Re3MoO12 (Pmmm)

This crystal was modelled from W3MoO12 (Pmmm; itself made from WO3 by substitution) by replacing W by Re.

We optimised the atoms and lattice with plane-wave r2SCAN in VASP, keeping the symmetry. For comparison we relaxed it with the machine-learned potential MACE-MPA-0.

Computing times, on virtual CPUs of a shared Intel Xeon server
Method | k-points | One run
r2SCAN (VASP) | 8×6×3 | 4.1 min on 6 CPUs
rSCAN (VASP) | 8×6×3 | 11 min on 2 CPUs
MACE-MPA-0 | n/a | under 1 s on 1 CPU
One run is the wall time to compute the 16-atom cell from scratch, at fixed geometry with those k-points, plus any analysis of its bands, orbitals and charges, which differs between methods.

The density of states is a broadened average over interpolated bands, and can be 20% or more from the value at the Fermi level itself.

The crystal is orthorhombic (Pmmm). Its primitive cell in extended XYZ format, in Å:
16
Lattice="0 -3.7685 0 0 0 5.3348 -10.6697 0 0" pbc="T T T"
O -3.981 0 1.321
O -2.652 -1.884 0
O -1.327 0 1.334
O -1.327 0 4
O 0 -1.884 2.667
O -9.343 0 4
O -9.343 0 1.334
O -8.018 -1.884 0
O -6.689 0 1.321
O -6.689 0 4.014
O -5.335 -1.884 2.667
O -3.981 0 4.014
Mo -5.335 0 2.667
Re -2.671 0 0
Re 0 0 2.667
Re -7.999 0 0

Method | Formation energy (eV/atom) | Volume per atom (Å³) | Bulk modulus (GPa) | Density of states within 0.4 eV of E_F (states/eV per atom)
r2SCAN | −1.771 | 13.41 | n/a | 0.19
MACE-MPA-0 | n/a | 13.80 | 206 | n/a

It has no band gap in r2SCAN, and the states at the Fermi level are mainly Re d and O p.

At 0 K, MACE-MPA-0 finds it unstable, with imaginary vibration at the zone centre (down to 70i cm⁻¹).